Relaxed structures: CdTiO3

In CdTiO3, every Cd atom was replaced by Ca or Zn. Each began in the structure of CdTiO3, and the atoms and the lattice relaxed within its symmetry.

CdTiO3 (R-3), relaxed in optB88-vdW (SIESTA):
{"group": "R-3", "cell": {"a": 5.3, "c": 14.969}, "sites": [["Cd", "6c", 0, 0, 0.3651], ["O", "18f", 0.0116, 0.6201, 0.4259], ["Ti", "6c", 0, 0, 0.1492]]}

CaTiO3 (R-3), relaxed in PBEsol (VASP):
{"group": "R-3", "cell": {"a": 5.273, "c": 14.93}, "sites": [["Ca", "6c", 0, 0, 0.3636], ["O", "18f", 0.0109, 0.6107, 0.4248], ["Ti", "6c", 0, 0, 0.1498]]}

CaTiO3 (R-3), relaxed in optB88-vdW (SIESTA):
{"group": "R-3", "cell": {"a": 5.322, "c": 15.029}, "sites": [["Ca", "6c", 0, 0, 0.364], ["O", "18f", 0.0105, 0.3985, 0.4247], ["Ti", "6c", 0, 0, 0.1489]]}

ZnTiO3 (R-3), relaxed in optB88-vdW (SIESTA):
{"group": "R-3", "cell": {"a": 5.12, "c": 13.961}, "sites": [["O", "18f", 0.0164, 0.3717, 0.4209], ["Ti", "6c", 0, 0, 0.1454], ["Zn", "6c", 0, 0, 0.3616]]}

ZnTiO3 (R-3), held on the lattice of CdTiO3, relaxed in PBEsol (VASP):
{"group": "R-3", "cell": {"a": 5.242, "c": 14.848}, "sites": [["O", "18f", 0.0076, 0.6429, 0.4264], ["Ti", "6c", 0, 0, 0.1492], ["Zn", "6c", 0, 0, 0.3807]]}

ZnTiO3 (R-3), held on the lattice of CdTiO3, relaxed in PBE (GPAW):
{"group": "R-3", "cell": {"a": 5.297, "c": 15.051}, "sites": [["O", "18f", 0.0046, 0.3626, 0.4275], ["Ti", "6c", 0, 0, 0.1492], ["Zn", "6c", 0, 0, 0.3871]]}

ZnTiO3 (R-3), held on the lattice of CdTiO3, relaxed in optB88-vdW (SIESTA):
{"group": "R-3", "cell": {"a": 5.3, "c": 14.97}, "sites": [["O", "18f", 0.0072, 0.6408, 0.4255], ["Ti", "6c", 0, 0, 0.1471], ["Zn", "6c", 0, 0, 0.3766]]}
